Ru2Pd3Pt3 (C222)

This crystal was modelled from RhPt3 (I4/mmm) by replacing 50% of the Pt by Ir in an ordered pattern, then replacing Ir by Pd, then replacing Rh by Ru.

VASP relaxed the cell in r2SCAN, with PBE PAW potentials (Ru_pv, Pd, Pt), a 450 eV cutoff, Gaussian smearing of 0.1 eV. A copy was also relaxed with the hybrid HISS (our DFT code) and PBEsol (VASP).

Computing times, on virtual CPUs of a shared AMD EPYC server
Method | k-points | One run
r2SCAN (VASP) | 9×9×7 | not given
PBEsol (VASP) | 9×9×7 | not given
MGGAC (VASP) | 9×9×7 | not given
r2SCAN+SOC (our DFT code) | 9×9×7 | 2.5 min on 2 CPUs
HISS (our DFT code) | 7×7×6 | 3.5 min on 6 CPUs
One run is the wall time to compute the 8-atom cell from scratch, at fixed geometry with those k-points, plus any analysis of its bands, orbitals and charges, which differs between methods.

Optical values are for the mean permittivity over polarisations, from direct transitions, broadened by 0.1 eV or more, and lack excitons, local fields and phonons. They have a k-mesh of their own (14×14×10), which can leave them a few per cent off. Free electrons have Gaussian fillings of 0.2 eV here, and an assumed damping of 0.1 eV. In tests on known metals, the reflectance of orange or red light was typically 5 points off, but up to 30 in coloured ones such as copper and gold. In tests on known crystals, the index and extinction at 193 nm were typically 0.1 off, and at times 0.6. HISS tends to make a metal's bands too wide and its moments too large, so a GGA is often nearer to measurement. HISS is a doubly range-separated hybrid on PBE, with exact exchange only at middle range. The density of states is a broadened average over interpolated bands, and can be 20% or more from the value at the Fermi level itself.

Formation energy (eV/atom): r2SCAN gives 0.077, PBEsol gives 0.067
Volume per atom (Å³): r2SCAN gives 14.67, HISS gives 14.39, PBEsol gives 14.34
Reflectance at 589 nm (%): r2SCAN gives 76.5, PBEsol gives 76.6
Refractive index at 589 nm: r2SCAN gives 2.63, PBEsol gives 2.58
Extinction coefficient at 193 nm: r2SCAN gives 1.70, PBEsol gives 1.63
Density of states at E_F (states/eV per atom): r2SCAN gives 1.30, HISS gives 0.53, PBEsol gives 1.34

It has no band gap in r2SCAN, and the states at the Fermi level are mainly Ru d, Pt d and Pd d. It has none in HISS either.

At 0 K, PBEsol in our DFT code finds no imaginary vibration at the zone centre. In r2SCAN it is unstable against its elements.

The crystal is orthorhombic (C222). Its primitive cell in extended XYZ format, in Å:
8
Lattice="-1.9438 -1.9438 -3.8773 -1.9438 -1.9438 3.8773 -3.8921 3.8921 0" pbc="T T T"
Ru 0 0 0
Ru -3.89 0.002 0
Pd -1.944 -1.944 0
Pd -3.896 1.952 -1.939
Pd -1.94 -0.004 1.939
Pt -1.946 1.946 0
Pt -1.946 0.002 -1.939
Pt -3.89 1.946 1.939